Relaxed structures: AuSn2

Films of AuSn2 with (001) faces were cut to different thicknesses. Each has the bulk's composition, and bare surfaces. The in-plane lattice was held at the bulk's, and all atoms relaxed.

The (001) surface of AuSn2 (Pbca), 5.9 Å film, relaxed in PBEsol:
12
Lattice="6.9275 0 0 0 7.0297 0 0 0 17.1084" pbc="T T F"
Sn 5.832 1.863 7.073
Sn 4.559 5.378 7.073
Sn 2.584 3.3 7.245
Sn 0.88 6.814 7.245
Au 3.391 0.765 7.289
Au 0.073 4.279 7.289
Au 6.855 2.75 9.819
Au 3.536 6.265 9.819
Sn 6.048 0.215 9.864
Sn 4.343 3.73 9.864
Sn 2.368 1.652 10.036
Sn 1.096 5.167 10.036

The (001) surface of AuSn2 (Pbca), 11.8 Å film, relaxed in PBEsol:
24
Lattice="6.9275 0 0 0 7.0297 0 0 0 23.0212" pbc="T T F"
Sn 2.471 3.28 6.832
Sn 0.993 6.795 6.832
Au 3.459 0.789 7.193
Au 0.004 4.304 7.193
Sn 5.947 1.815 7.362
Sn 4.445 5.33 7.362
Sn 2.35 1.713 9.632
Sn 1.114 5.227 9.632
Au 6.786 2.762 9.938
Au 3.605 6.277 9.938
Sn 6.091 0.185 10.535
Sn 4.3 3.7 10.535
Sn 2.628 0.185 12.486
Sn 0.836 3.7 12.486
Au 3.322 2.762 13.084
Au 0.142 6.277 13.084
Sn 5.813 1.713 13.389
Sn 4.578 5.227 13.389
Sn 2.483 1.815 15.659
Sn 0.981 5.33 15.659
Au 6.923 0.789 15.828
Au 3.468 4.304 15.828
Sn 5.935 3.28 16.189
Sn 4.457 6.795 16.189

The (001) surface of AuSn2 (Pbca), 17.7 Å film, relaxed in PBEsol:
36
Lattice="6.9275 0 0 0 7.0297 0 0 0 28.934" pbc="T T F"
Sn 2.403 3.049 6.692
Sn 1.061 6.564 6.692
Au 3.49 0.601 7.205
Au 6.901 4.116 7.205
Sn 6.009 1.58 7.399
Sn 4.382 5.095 7.399
Sn 2.417 1.678 9.582
Sn 1.047 5.193 9.582
Au 6.831 2.664 9.934
Au 3.56 6.179 9.934
Sn 6.032 0.119 10.559
Sn 4.359 3.634 10.559
Sn 2.594 0.128 12.423
Sn 0.87 3.643 12.423
Au 3.366 2.703 13.062
Au 0.098 6.218 13.062
Sn 5.877 1.687 13.412
Sn 4.514 5.202 13.412
Sn 2.413 1.827 15.522
Sn 1.05 5.342 15.522
Au 6.83 0.811 15.872
Au 3.561 4.326 15.872
Sn 6.057 3.387 16.511
Sn 4.334 6.902 16.511
Sn 2.569 3.396 18.375
Sn 0.895 6.911 18.375
Au 3.368 0.851 19
Au 0.096 4.366 19
Sn 5.88 1.837 19.352
Sn 4.511 5.352 19.352
Sn 2.546 1.934 21.535
Sn 0.918 5.449 21.535
Au 0.026 2.914 21.729
Au 3.438 6.429 21.729
Sn 5.867 0.466 22.242
Sn 4.524 3.98 22.242
